Relaxed structures: Mg2NiCu

Films of Mg2NiCu with (110) faces were cut to different thicknesses. Each has the bulk's composition, and bare surfaces. The in-plane lattice was held at the bulk's, and all atoms relaxed.

Mg2NiCu (Fm-3m), relaxed in optPBE-vdW (VASP):
{"group": "Fm-3m", "cell": {"a": 6.206}, "sites": [["Cu", "4b", 0, 0, 0.5], ["Mg", "8c", 0.25, 0.25, 0.25], ["Ni", "4a", 0, 0, 0]]}

The (110) surface of Mg2NiCu (Fm-3m), 4.3 Å film, relaxed in r2SCAN (VASP):
8
Lattice="4.3328 0 0 0 6.1275 0 0 0 15.1654" pbc="T T F"
Mg 0 1.581 6.225
Mg 0 4.546 6.225
Cu 2.166 0 6.831
Ni 2.166 3.064 6.971
Ni 0 0 8.194
Cu 0 3.064 8.334
Mg 2.166 1.482 8.94
Mg 2.166 4.645 8.94

The (110) surface of Mg2NiCu (Fm-3m), 4.3 Å film, relaxed in PBEsol (VASP):
8
Lattice="4.3299 0 0 0 6.1234 0 0 0 15.1654" pbc="T T F"
Mg 0 1.577 6.217
Mg 0 4.547 6.217
Cu 2.165 0 6.842
Ni 2.165 3.062 6.972
Ni 0 0 8.193
Cu 0 3.062 8.324
Mg 2.165 1.485 8.948
Mg 2.165 4.639 8.948

The (110) surface of Mg2NiCu (Fm-3m), 4.3 Å film, relaxed in optPBE-vdW (VASP):
8
Lattice="4.3882 0 0 0 6.2059 0 0 0 15.1654" pbc="T T F"
Mg 0 1.603 6.221
Mg 0 4.603 6.221
Cu 2.194 0 6.786
Ni 2.194 3.103 6.936
Ni 0 0 8.23
Cu 0 3.103 8.38
Mg 2.194 1.5 8.944
Mg 2.194 4.706 8.944

The (110) surface of Mg2NiCu (Fm-3m), 4.3 Å film, relaxed in LDA (SIESTA):
8
Lattice="4.2657 0 0 0 6.0327 0 0 0 15.1654" pbc="T T F"
Mg 0 1.554 6.228
Mg 0 4.479 6.228
Cu 2.133 0 6.853
Ni 2.133 3.016 6.994
Ni 0 0 8.171
Cu 0 3.016 8.312
Mg 2.133 1.463 8.937
Mg 2.133 4.57 8.937

The (110) surface of Mg2NiCu (Fm-3m), 6.5 Å film, relaxed in r2SCAN (VASP):
12
Lattice="4.3328 0 0 0 6.1275 0 0 0 17.3307" pbc="T T F"
Mg 0 1.557 6.401
Mg 0 4.571 6.401
Cu 2.166 0 6.643
Ni 2.166 3.064 6.704
Ni 0 0 8.665
Mg 2.166 1.529 8.665
Cu 0 3.064 8.665
Mg 2.166 4.598 8.665
Ni 2.166 3.064 10.627
Cu 2.166 0 10.688
Mg 0 1.557 10.93
Mg 0 4.571 10.93

The (110) surface of Mg2NiCu (Fm-3m), 6.5 Å film, relaxed in PBEsol (VASP):
12
Lattice="4.3299 0 0 0 6.1234 0 0 0 17.3307" pbc="T T F"
Mg 0 1.556 6.399
Mg 0 4.567 6.399
Cu 2.165 0 6.636
Ni 2.165 3.062 6.712
Ni 0 0 8.665
Mg 2.165 1.523 8.665
Cu 0 3.062 8.665
Mg 2.165 4.6 8.665
Ni 2.165 3.062 10.619
Cu 2.165 0 10.694
Mg 0 1.556 10.932
Mg 0 4.567 10.932

The (110) surface of Mg2NiCu (Fm-3m), 6.5 Å film, relaxed in optPBE-vdW (VASP):
12
Lattice="4.3882 0 0 0 6.2059 0 0 0 17.3307" pbc="T T F"
Mg 0 1.58 6.372
Mg 0 4.626 6.372
Cu 2.194 0 6.582
Ni 2.194 3.103 6.67
Ni 0 0 8.665
Mg 2.194 1.543 8.665
Cu 0 3.103 8.665
Mg 2.194 4.663 8.665
Cu 2.194 0 10.749
Ni 2.194 3.103 10.661
Mg 0 1.58 10.959
Mg 0 4.626 10.959

The (110) surface of Mg2NiCu (Fm-3m), 6.5 Å film, relaxed in LDA (SIESTA):
12
Lattice="4.2657 0 0 0 6.0327 0 0 0 17.3307" pbc="T T F"
Mg 0 1.535 6.42
Mg 0 4.497 6.42
Cu 2.133 0 6.682
Ni 2.133 3.016 6.766
Ni 0 0 8.665
Mg 2.133 1.499 8.665
Cu 0 3.016 8.665
Mg 2.133 4.534 8.665
Cu 2.133 0 10.649
Ni 2.133 3.016 10.564
Mg 0 1.535 10.911
Mg 0 4.497 10.911

The (110) surface of Mg2NiCu (Fm-3m), 8.7 Å film, relaxed in r2SCAN (VASP):
16
Lattice="4.3328 0 0 0 6.1275 0 0 0 19.4961" pbc="T T F"
Mg 0 1.56 6.255
Mg 0 4.568 6.255
Cu 2.166 0 6.739
Ni 2.166 3.064 6.776
Ni 0 0 8.386
Cu 0 3.064 8.412
Mg 2.166 1.538 8.8
Mg 2.166 4.589 8.8
Mg 0 1.525 10.696
Mg 0 4.602 10.696
Cu 2.166 0 11.084
Ni 2.166 3.064 11.11
Ni 0 0 12.72
Cu 0 3.064 12.757
Mg 2.166 1.504 13.241
Mg 2.166 4.623 13.241

The (110) surface of Mg2NiCu (Fm-3m), 8.7 Å film, relaxed in PBEsol (VASP):
16
Lattice="4.3299 0 0 0 6.1234 0 0 0 19.4961" pbc="T T F"
Mg 0 1.558 6.231
Mg 0 4.566 6.231
Cu 2.165 0 6.755
Ni 2.165 3.062 6.791
Ni 0 0 8.353
Cu 0 3.062 8.376
Mg 2.165 1.537 8.814
Mg 2.165 4.587 8.814
Mg 0 1.525 10.683
Mg 0 4.598 10.683
Cu 2.165 0 11.12
Ni 2.165 3.062 11.143
Ni 0 0 12.705
Cu 0 3.062 12.741
Mg 2.165 1.504 13.265
Mg 2.165 4.619 13.265

The (110) surface of Mg2NiCu (Fm-3m), 8.7 Å film, relaxed in optPBE-vdW (VASP):
16
Lattice="4.3882 0 0 0 6.2059 0 0 0 19.4961" pbc="T T F"
Mg 0 1.582 6.22
Mg 0 4.624 6.22
Cu 2.194 0 6.678
Ni 2.194 3.103 6.727
Ni 0 0 8.392
Cu 0 3.103 8.414
Mg 2.194 1.557 8.782
Mg 2.194 4.649 8.782
Mg 0 1.546 10.714
Mg 0 4.66 10.714
Cu 2.194 0 11.082
Ni 2.194 3.103 11.104
Ni 0 0 12.769
Cu 0 3.103 12.818
Mg 2.194 1.521 13.276
Mg 2.194 4.685 13.276

The (110) surface of Mg2NiCu (Fm-3m), 8.7 Å film, relaxed in LDA (SIESTA):
16
Lattice="4.2657 0 0 0 6.0327 0 0 0 19.4961" pbc="T T F"
Mg 0 1.535 6.31
Mg 0 4.498 6.31
Cu 2.133 0 6.801
Ni 2.133 3.016 6.849
Ni 0 0 8.434
Cu 0 3.016 8.456
Mg 2.133 1.513 8.818
Mg 2.133 4.52 8.818
Mg 0 1.504 10.678
Mg 0 4.529 10.678
Cu 2.133 0 11.04
Ni 2.133 3.016 11.062
Ni 0 0 12.647
Cu 0 3.016 12.695
Mg 2.133 1.482 13.186
Mg 2.133 4.551 13.186
